Relaxed structures: Hf2S2SeTe

In Hf2S2SeTe, one Hf atom in 8 (6-fold site) was replaced by Y, Zr or Lu. All runs used one cell of 24 atoms, in which the atoms and the lattice relaxed.

Y substituting for Hf (6-fold site) in Hf2S2SeTe (P3m1), 1 in 8, relaxed in r2SCAN+D3(BJ):
{"group": "P3m1", "cell": {"a": 7.526, "c": 12.339}, "sites": [["Hf", "1a", 0, 0, 0.9778], ["Hf", "3d", 0.0002, 0.5001, 0.9777], ["Hf", "3d", 0.0008, 0.5004, 0.4998], ["S", "1c", "2/3", "1/3", 0.3889], ["S", "1c", "2/3", "1/3", 0.8744], ["S", "3d", 0.1665, 0.333, 0.8739], ["S", "3d", 0.1774, 0.3547, 0.3856], ["Se", "1b", "1/3", "2/3", 0.6301], ["Se", "3d", 0.3462, 0.1731, 0.6299], ["Te", "1b", "1/3", "2/3", 0.1331], ["Te", "3d", 0.3334, 0.1667, 0.1335], ["Y", "1a", 0, 0, 0.4948]]}

Y substituting for Hf (6-fold site) in Hf2S2SeTe (P3m1), 1 in 8, relaxed in rVV10:
{"group": "P3m1", "cell": {"a": 7.61, "c": 12.336}, "sites": [["Hf", "1a", 0, 0, 0.9771], ["Hf", "3d", 0.0003, 0.5001, 0.977], ["Hf", "3d", 0.0007, 0.5003, 0.4994], ["S", "1c", "2/3", "1/3", 0.3874], ["S", "1c", "2/3", "1/3", 0.8727], ["S", "3d", 0.1665, 0.333, 0.8721], ["S", "3d", 0.177, 0.3541, 0.384], ["Se", "1b", "1/3", "2/3", 0.6324], ["Se", "3d", 0.3455, 0.1727, 0.6319], ["Te", "1b", "1/3", "2/3", 0.1354], ["Te", "3d", 0.3334, 0.1667, 0.1358], ["Y", "1a", 0, 0, 0.4942]]}

Zr substituting for Hf (6-fold site) in Hf2S2SeTe (P3m1), 1 in 8, relaxed in r2SCAN+D3(BJ):
{"group": "P3m1", "cell": {"a": 7.482, "c": 12.427}, "sites": [["Hf", "1a", 0, 0, 0.9786], ["Hf", "3d", 0, 0.5, 0.9786], ["Hf", "3d", 0.0002, 0.5001, 0.5], ["S", "1c", "2/3", "1/3", 0.3902], ["S", "1c", "2/3", "1/3", 0.8733], ["S", "3d", 0.1666, 0.3333, 0.8732], ["S", "3d", 0.1687, 0.3373, 0.3891], ["Se", "1b", "1/3", "2/3", 0.6277], ["Se", "3d", 0.3349, 0.1675, 0.6277], ["Te", "1b", "1/3", "2/3", 0.1313], ["Te", "3d", 0.3333, 0.1667, 0.1313], ["Zr", "1a", 0, 0, 0.4989]]}

Zr substituting for Hf (6-fold site) in Hf2S2SeTe (P3m1), 1 in 8, relaxed in rVV10:
{"group": "P3m1", "cell": {"a": 7.56, "c": 12.408}, "sites": [["Hf", "1a", 0, 0, 0.9778], ["Hf", "3d", 0, 0.5, 0.9778], ["Hf", "3d", 0.0002, 0.5001, 0.4995], ["S", "1c", "2/3", "1/3", 0.3882], ["S", "1c", "2/3", "1/3", 0.8713], ["S", "3d", 0.1666, 0.3333, 0.8713], ["S", "3d", 0.1684, 0.3369, 0.3872], ["Se", "1b", "1/3", "2/3", 0.6303], ["Se", "3d", 0.3347, 0.1673, 0.6302], ["Te", "1b", "1/3", "2/3", 0.1339], ["Te", "3d", 0.3334, 0.1667, 0.134], ["Zr", "1a", 0, 0, 0.4985]]}

Lu substituting for Hf (6-fold site) in Hf2S2SeTe (P3m1), 1 in 8, relaxed in r2SCAN+D3(BJ):
{"group": "P3m1", "cell": {"a": 7.493, "c": 12.347}, "sites": [["Hf", "1a", 0, 0, 0.9778], ["Hf", "3d", 0.0002, 0.5001, 0.9778], ["Hf", "3d", 0.0006, 0.5003, 0.4994], ["Lu", "1a", 0, 0, 0.4966], ["S", "1c", "2/3", "1/3", 0.3882], ["S", "1c", "2/3", "1/3", 0.8737], ["S", "3d", 0.1665, 0.3331, 0.8733], ["S", "3d", 0.1738, 0.3476, 0.3865], ["Se", "1b", "1/3", "2/3", 0.6297], ["Se", "3d", 0.3425, 0.1712, 0.6292], ["Te", "1b", "1/3", "2/3", 0.1337], ["Te", "3d", 0.3333, 0.1667, 0.1339]]}

Lu substituting for Hf (6-fold site) in Hf2S2SeTe (P3m1), 1 in 8, relaxed in rVV10:
{"group": "P3m1", "cell": {"a": 7.581, "c": 12.345}, "sites": [["Hf", "1a", 0, 0, 0.9771], ["Hf", "3d", 0.0002, 0.5001, 0.9771], ["Hf", "3d", 0.0005, 0.5003, 0.4991], ["Lu", "1a", 0, 0, 0.4961], ["S", "1c", "2/3", "1/3", 0.3868], ["S", "1c", "2/3", "1/3", 0.872], ["S", "3d", 0.1665, 0.333, 0.8715], ["S", "3d", 0.1738, 0.3477, 0.3849], ["Se", "1b", "1/3", "2/3", 0.632], ["Se", "3d", 0.3422, 0.1711, 0.6313], ["Te", "1b", "1/3", "2/3", 0.1358], ["Te", "3d", 0.3334, 0.1667, 0.1361]]}
